Monoclinic Ag2CuIn2 from first principles

Ag2CuIn2 was built from Au2CuIn2 (C2/m; itself made from In by substitution) by replacing Au by Ag.

Method
Structure relaxed by PBEsol in the program VASP. Relaxed separately: the machine-learned potential PET-OMat-S.

Computing times, on virtual CPUs of a shared Intel Xeon server
Method | k-points | One run
PBEsol (VASP) | 11×11×4 | 3.5 min on 1 CPU
PET-OMat-S | n/a | under 1 s on 1 CPU
One run is the wall time to compute the 5-atom cell from scratch, at fixed geometry with those k-points, plus any analysis of its bands, orbitals and charges, which differs between methods.

The relaxed crystal lies within 0.1 Å of the higher symmetry I4/mmm. In a test of crystals so near a higher symmetry, about one in twenty had stopped over 1 meV per atom short of its minimum. In a related crystal, the density of states at E_F still moved on a denser k-mesh. The density of states is a broadened average over interpolated bands, and can be 20% or more from the value at the Fermi level itself.

Structure
The crystal is monoclinic, C2/m (No. 12), with a = 4.262 Å, b = 4.241 Å, c = 10.012 Å, β = 101.6°. Its sites are Cu 2c (0, 0, 1/2); In 4i (0.406, 0, 0.3135); Ag 4i (0.797, 0, 0.0988).

Properties
Property | PBEsol | PET-OMat-S
Formation energy (eV/atom) | 0.041 | 0.036
Volume per atom (Å³) | 17.73 | 18.88
Bulk modulus (GPa) | n/a | 72
Density of states at E_F (states/eV per atom) | 0.28 | n/a

It has no band gap in PBEsol. r2SCAN in the program VASP has no result, as its relaxation didn't settle in 14 steps.

Stability
At 0 K, PET-OMat-S finds it unstable, with imaginary vibration in a supercell of 80 atoms (down to 29i cm⁻¹). In PBEsol it is unstable against its elements.